Magnetic moments of CsKMn2F8 (P4/n)

The starting structure is that of CsMnF4 (P4/n), with the Cs on one of its sites replaced by K.

Method
VASP relaxed the atoms and the lattice in PBE+U, with PBE PAW potentials (F, K_sv, Mn_pv, Cs_sv), a 520 eV cutoff, Gaussian smearing of 0.05 eV, U = 3.9 eV on Mn d and 3×3×4 k-points along the computed cell's own vectors. r2SCAN was run once at that geometry, with no U, from the same starting spins. The spins are collinear and spin–orbit coupling is left out, so no moment has an orbital part. An atom's moment is the part within a sphere round it, so the atoms' moments needn't add up to the cell's. In a test, such moments on V to Ni lay typically 0.2 to 0.4 μB from measured ordered moments. In a test, a search of spin orders like the one below ended with antiparallel spins for three in four known antiferromagnets, and with parallel ones for seven in eight ferromagnets.

Computing times, on virtual CPUs of a shared server
Method | k-points | Work | Runs | Total CPU time
PBE+U (VASP) | 3×3×4 | 1 cell of 24 atoms, relaxed | 4 | 3 h
r2SCAN (VASP) | 3×3×4 | 1 cell of 24 atoms, fixed geometry | 1 | 80 min
A total includes any relaxation, mostly from another method's geometry, and further runs for band edges, spin states, other properties or references, whose cells and meshes can differ.

The PBE+U formation energy is against the pure elements, each relaxed by the same method but with no U on Mn. It includes the fitted corrections of Wang et al. (2021) that the Materials Project uses: −0.462 eV for each F and −1.668 eV for each Mn. In a test on known compounds, such values lay typically 0.05 eV per atom from measured enthalpies, and over 0.18 in one case of ten. It doesn't show whether the crystal is stable against other compounds.

Results
Property | Method and value
Net spin moment of the 24-atom cell | PBE+U gives 16.00 μB, r2SCAN gives 16.00 μB
Formation energy | PBE+U gives −2.963 eV/atom
Volume | PBE+U gives 16.36 Å³ per atom

In PBE+U the state given has parallel spins, and a gap at the computed k-points. Its spins started with sizes of 5 μB on Mn. The crystal was first relaxed from a start with parallel spins, and two other patterns of signs were then tried at that geometry. The first state is the one given. The nearest other had antiparallel spins that don't cancel, with a net moment of 8.00 μB for this cell, and lay 12 meV per atom of Mn above it. An order that wasn't tried may lie lower. The relaxation kept the symmetry of the atoms and their starting spins. Any distortions of under 0.02 Å were then averaged out.

Structure
The crystal is tetragonal (P4/n). Its 24-atom cell in extended XYZ format, in Å:
24
Lattice="7.9885 0 0 0 7.9885 0 0 0 6.1533" pbc="T T T"
F 4.148 5.954 5.61
F 5.515 6.354 1.754
F 0.154 1.959 0.544
F 6.354 2.473 4.399
F 6.029 0.154 5.61
F 2.473 1.634 1.754
F 5.629 1.521 1.754
F 7.834 6.029 0.544
F 3.84 2.035 5.61
F 1.959 7.834 5.61
F 6.468 5.629 4.399
F 1.634 5.515 4.399
F 2.36 6.468 1.754
F 5.954 3.84 0.544
F 2.035 4.148 0.544
F 1.521 2.36 4.399
K 3.994 0 3.328
K 0 3.994 2.825
Mn 5.991 1.997 0
Mn 1.997 5.991 0
Mn 1.997 1.997 0
Mn 5.991 5.991 0
Cs 3.994 3.994 3.077
Cs 0 0 3.077

Spin moments in μB, in the same order of atoms:
PBE+U: 0.02 0.00 0.02 0.00 0.02 0.00 0.00 0.02 0.02 0.02 0.00 0.00 0.00 0.02 0.02 0.00 0.00 0.00 3.86 3.86 3.86 3.86 0.00 0.00
r2SCAN: 0.04 0.02 0.04 0.02 0.04 0.02 0.02 0.04 0.04 0.04 0.02 0.02 0.02 0.04 0.04 0.02 0.00 0.00 3.78 3.78 3.78 3.78 0.00 0.00